Relaxed structures: Ca3MgAg2

In Ca3MgAg2, every Ca atom was replaced by Sc, Sr or Ba. Each began in the structure of Ca3MgAg2, and the atoms and the lattice relaxed within its symmetry.

Ca3MgAg2 (P4/mmm), relaxed in PBEsol (our DFT code):
{"group": "P4/mmm", "cell": {"a": 3.631, "c": 11.915}, "sites": [["Ag", "2h", 0.5, 0.5, 0.1552], ["Ca", "1a", 0, 0, 0], ["Ca", "2g", 0, 0, 0.3056], ["Mg", "1d", 0.5, 0.5, 0.5]]}

Ca3MgAg2 (P4/mmm), relaxed in r2SCAN+SOC (our DFT code):
{"group": "P4/mmm", "cell": {"a": 3.673, "c": 12.055}, "sites": [["Ag", "2h", 0.5, 0.5, 0.1556], ["Ca", "1a", 0, 0, 0], ["Ca", "2g", 0, 0, 0.3062], ["Mg", "1d", 0.5, 0.5, 0.5]]}

Ca3MgAg2 (P4/mmm), relaxed in MS0 (VASP):
{"group": "P4/mmm", "cell": {"a": 3.695, "c": 12.127}, "sites": [["Ag", "2h", 0.5, 0.5, 0.1551], ["Ca", "1a", 0, 0, 0], ["Ca", "2g", 0, 0, 0.3057], ["Mg", "1d", 0.5, 0.5, 0.5]]}

Ca3MgAg2 (P4/mmm), relaxed in HISS (our DFT code):
{"group": "P4/mmm", "cell": {"a": 3.771, "c": 12.052}, "sites": [["Ag", "2h", 0.5, 0.5, 0.1577], ["Ca", "1a", 0, 0, 0], ["Ca", "2g", 0, 0, 0.3118], ["Mg", "1d", 0.5, 0.5, 0.5]]}

Ca3MgAg2 (P4/mmm), relaxed in HSE06 (our DFT code):
{"group": "P4/mmm", "cell": {"a": 3.751, "c": 12.022}, "sites": [["Ag", "2h", 0.5, 0.5, 0.1579], ["Ca", "1a", 0, 0, 0], ["Ca", "2g", 0, 0, 0.3114], ["Mg", "1d", 0.5, 0.5, 0.5]]}

Ca3MgAg2 (P4/mmm), relaxed in AM05 (SIESTA):
{"group": "P4/mmm", "cell": {"a": 3.621, "c": 11.893}, "sites": [["Ag", "2h", 0.5, 0.5, 0.1518], ["Ca", "1a", 0, 0, 0], ["Ca", "2g", 0, 0, 0.3061], ["Mg", "1d", 0.5, 0.5, 0.5]]}

Sc3MgAg2 (P4/mmm), relaxed in PBEsol (our DFT code):
{"group": "P4/mmm", "cell": {"a": 3.406, "c": 10.564}, "sites": [["Ag", "2h", 0.5, 0.5, 0.1638], ["Mg", "1d", 0.5, 0.5, 0.5], ["Sc", "1a", 0, 0, 0], ["Sc", "2g", 0, 0, 0.3169]]}

Sc3MgAg2 (P4/mmm), relaxed in r2SCAN+SOC (our DFT code):
{"group": "P4/mmm", "cell": {"a": 3.438, "c": 10.678}, "sites": [["Ag", "2h", 0.5, 0.5, 0.1644], ["Mg", "1d", 0.5, 0.5, 0.5], ["Sc", "1a", 0, 0, 0], ["Sc", "2g", 0, 0, 0.3163]]}

Sc3MgAg2 (P4/mmm), relaxed in MS0 (VASP):
{"group": "P4/mmm", "cell": {"a": 3.469, "c": 10.5}, "sites": [["Ag", "2h", 0.5, 0.5, 0.1641], ["Mg", "1d", 0.5, 0.5, 0.5], ["Sc", "1a", 0, 0, 0], ["Sc", "2g", 0, 0, 0.3171]]}

Sc3MgAg2 (P4/mmm), relaxed in HISS (our DFT code):
{"group": "P4/mmm", "cell": {"a": 3.459, "c": 10.729}, "sites": [["Ag", "2h", 0.5, 0.5, 0.1642], ["Mg", "1d", 0.5, 0.5, 0.5], ["Sc", "1a", 0, 0, 0], ["Sc", "2g", 0, 0, 0.314]]}

Sc3MgAg2 (P4/mmm), relaxed in HSE06 (our DFT code):
{"group": "P4/mmm", "cell": {"a": 3.453, "c": 10.737}, "sites": [["Ag", "2h", 0.5, 0.5, 0.164], ["Mg", "1d", 0.5, 0.5, 0.5], ["Sc", "1a", 0, 0, 0], ["Sc", "2g", 0, 0, 0.314]]}

Sc3MgAg2 (P4/mmm), relaxed in AM05 (SIESTA):
{"group": "P4/mmm", "cell": {"a": 3.414, "c": 10.475}, "sites": [["Ag", "2h", 0.5, 0.5, 0.1626], ["Mg", "1d", 0.5, 0.5, 0.5], ["Sc", "1a", 0, 0, 0], ["Sc", "2g", 0, 0, 0.3172]]}

Sr3MgAg2 (P4/mmm), relaxed in PBEsol (our DFT code):
{"group": "P4/mmm", "cell": {"a": 3.851, "c": 12.353}, "sites": [["Ag", "2h", 0.5, 0.5, 0.1574], ["Mg", "1d", 0.5, 0.5, 0.5], ["Sr", "1a", 0, 0, 0], ["Sr", "2g", 0, 0, 0.3098]]}

Sr3MgAg2 (P4/mmm), relaxed in r2SCAN+SOC (our DFT code):
{"group": "P4/mmm", "cell": {"a": 3.908, "c": 12.557}, "sites": [["Ag", "2h", 0.5, 0.5, 0.1577], ["Mg", "1d", 0.5, 0.5, 0.5], ["Sr", "1a", 0, 0, 0], ["Sr", "2g", 0, 0, 0.3103]]}

Sr3MgAg2 (P4/mmm), relaxed in MS0 (VASP):
{"group": "P4/mmm", "cell": {"a": 3.919, "c": 12.67}, "sites": [["Ag", "2h", 0.5, 0.5, 0.1569], ["Mg", "1d", 0.5, 0.5, 0.5], ["Sr", "1a", 0, 0, 0], ["Sr", "2g", 0, 0, 0.3083]]}

Sr3MgAg2 (P4/mmm), relaxed in HISS (our DFT code):
{"group": "P4/mmm", "cell": {"a": 3.993, "c": 12.625}, "sites": [["Ag", "2h", 0.5, 0.5, 0.1605], ["Mg", "1d", 0.5, 0.5, 0.5], ["Sr", "1a", 0, 0, 0], ["Sr", "2g", 0, 0, 0.3151]]}

Sr3MgAg2 (P4/mmm), relaxed in HSE06 (our DFT code):
{"group": "P4/mmm", "cell": {"a": 3.984, "c": 12.555}, "sites": [["Ag", "2h", 0.5, 0.5, 0.1605], ["Mg", "1d", 0.5, 0.5, 0.5], ["Sr", "1a", 0, 0, 0], ["Sr", "2g", 0, 0, 0.3152]]}

Sr3MgAg2 (P4/mmm), relaxed in AM05 (SIESTA):
{"group": "P4/mmm", "cell": {"a": 3.829, "c": 12.329}, "sites": [["Ag", "2h", 0.5, 0.5, 0.1523], ["Mg", "1d", 0.5, 0.5, 0.5], ["Sr", "1a", 0, 0, 0], ["Sr", "2g", 0, 0, 0.3091]]}

Ba3MgAg2 (P4/mmm), relaxed in PBEsol (our DFT code):
{"group": "P4/mmm", "cell": {"a": 4.015, "c": 12.753}, "sites": [["Ag", "2h", 0.5, 0.5, 0.1587], ["Ba", "1a", 0, 0, 0], ["Ba", "2g", 0, 0, 0.3098], ["Mg", "1d", 0.5, 0.5, 0.5]]}

Ba3MgAg2 (P4/mmm), relaxed in r2SCAN+SOC (our DFT code):
{"group": "P4/mmm", "cell": {"a": 4.098, "c": 13.046}, "sites": [["Ag", "2h", 0.5, 0.5, 0.1586], ["Ba", "1a", 0, 0, 0], ["Ba", "2g", 0, 0, 0.3106], ["Mg", "1d", 0.5, 0.5, 0.5]]}

Ba3MgAg2 (P4/mmm), relaxed in MS0 (VASP):
{"group": "P4/mmm", "cell": {"a": 4.096, "c": 13.037}, "sites": [["Ag", "2h", 0.5, 0.5, 0.1598], ["Ba", "1a", 0, 0, 0], ["Ba", "2g", 0, 0, 0.3102], ["Mg", "1d", 0.5, 0.5, 0.5]]}

Ba3MgAg2 (P4/mmm), relaxed in HISS (our DFT code):
{"group": "P4/mmm", "cell": {"a": 4.175, "c": 13.066}, "sites": [["Ag", "2h", 0.5, 0.5, 0.1622], ["Ba", "1a", 0, 0, 0], ["Ba", "2g", 0, 0, 0.3163], ["Mg", "1d", 0.5, 0.5, 0.5]]}

Ba3MgAg2 (P4/mmm), relaxed in AM05 (SIESTA):
{"group": "P4/mmm", "cell": {"a": 4.015, "c": 12.534}, "sites": [["Ag", "2h", 0.5, 0.5, 0.1572], ["Ba", "1a", 0, 0, 0], ["Ba", "2g", 0, 0, 0.3113], ["Mg", "1d", 0.5, 0.5, 0.5]]}

Ba3MgAg2 (P4/mmm), held on the lattice of Ca3MgAg2, relaxed in r2SCAN (our DFT code):
{"group": "P4/mmm", "cell": {"a": 3.671, "c": 12.076}, "sites": [["Ag", "2h", 0.5, 0.5, 0.1618], ["Ba", "1a", 0, 0, 0], ["Ba", "2g", 0, 0, 0.3178], ["Mg", "1d", 0.5, 0.5, 0.5]]}

Ba3MgAg2 (P4/mmm), held on the lattice of Ca3MgAg2, relaxed in PBEsol (our DFT code):
{"group": "P4/mmm", "cell": {"a": 3.631, "c": 11.915}, "sites": [["Ag", "2h", 0.5, 0.5, 0.1619], ["Ba", "1a", 0, 0, 0], ["Ba", "2g", 0, 0, 0.3174], ["Mg", "1d", 0.5, 0.5, 0.5]]}

Ba3MgAg2 (P4/mmm), held on the lattice of Ca3MgAg2, relaxed in r2SCAN+SOC (our DFT code):
{"group": "P4/mmm", "cell": {"a": 3.673, "c": 12.055}, "sites": [["Ag", "2h", 0.5, 0.5, 0.1618], ["Ba", "1a", 0, 0, 0], ["Ba", "2g", 0, 0, 0.3178], ["Mg", "1d", 0.5, 0.5, 0.5]]}

Ba3MgAg2 (P4/mmm), held on the lattice of Ca3MgAg2, relaxed in MS0 (VASP):
{"group": "P4/mmm", "cell": {"a": 3.695, "c": 12.126}, "sites": [["Ag", "2h", 0.5, 0.5, 0.1622], ["Ba", "1a", 0, 0, 0], ["Ba", "2g", 0, 0, 0.3171], ["Mg", "1d", 0.5, 0.5, 0.5]]}

Ba3MgAg2 (P4/mmm), held on the lattice of Ca3MgAg2, relaxed in HISS (our DFT code):
{"group": "P4/mmm", "cell": {"a": 3.771, "c": 12.053}, "sites": [["Ag", "2h", 0.5, 0.5, 0.1626], ["Ba", "1a", 0, 0, 0], ["Ba", "2g", 0, 0, 0.3194], ["Mg", "1d", 0.5, 0.5, 0.5]]}

Ba3MgAg2 (P4/mmm), held on the lattice of Ca3MgAg2, relaxed in HSE06 (our DFT code):
{"group": "P4/mmm", "cell": {"a": 3.751, "c": 12.021}, "sites": [["Ag", "2h", 0.5, 0.5, 0.1627], ["Ba", "1a", 0, 0, 0], ["Ba", "2g", 0, 0, 0.3194], ["Mg", "1d", 0.5, 0.5, 0.5]]}

Ba3MgAg2 (P4/mmm), held on the lattice of Ca3MgAg2, relaxed in AM05 (SIESTA):
{"group": "P4/mmm", "cell": {"a": 3.62, "c": 11.898}, "sites": [["Ag", "2h", 0.5, 0.5, 0.1607], ["Ba", "1a", 0, 0, 0], ["Ba", "2g", 0, 0, 0.3189], ["Mg", "1d", 0.5, 0.5, 0.5]]}
